Relaxed structures: Pb2SSe

A uniaxial stress strained Pb2SSe along [1-100]. Positive strain is tensile. Indices refer to the conventional cell of the ordered crystal (R-3m). On the cubic axes of the simpler crystal in which S and Se aren't told apart, [1-100] is of the type <211>. The atoms and the rest of the lattice relaxed, so that the only stress is the imposed one.

Pb2SSe (R-3m), -0.5% uniaxial strain along [1-100], relaxed in PBE (VASP):
{"group": "C2/m", "cell": {"a": 7.448, "b": 4.326, "c": 7.5, "beta": 109.47}, "sites": [["Pb", "4i", 0.247, 0, 0.7404], ["S", "2d", 0, 0.5, 0.5], ["Se", "2a", 0, 0, 0]]}

Pb2SSe (R-3m), -1% uniaxial strain along [1-100], relaxed in PBE (VASP):
{"group": "C2/m", "cell": {"a": 7.41, "b": 4.332, "c": 7.515, "beta": 109.47}, "sites": [["Pb", "4i", 0.2471, 0, 0.7405], ["S", "2d", 0, 0.5, 0.5], ["Se", "2a", 0, 0, 0]]}

Pb2SSe (R-3m), -1.5% uniaxial strain along [1-100], relaxed in PBE (VASP):
{"group": "C2/m", "cell": {"a": 7.373, "b": 4.337, "c": 7.53, "beta": 109.48}, "sites": [["Pb", "4i", 0.2472, 0, 0.7405], ["S", "2d", 0, 0.5, 0.5], ["Se", "2a", 0, 0, 0]]}

Pb2SSe (R-3m), -1.5% uniaxial strain along [1-100], other dimensions held, relaxed in PBE (VASP):
{"group": "C2/m", "cell": {"a": 7.373, "b": 4.321, "c": 7.474, "beta": 109.2}, "sites": [["Pb", "4i", 0.2472, 0, 0.7404], ["S", "2d", 0, 0.5, 0.5], ["Se", "2a", 0, 0, 0]]}
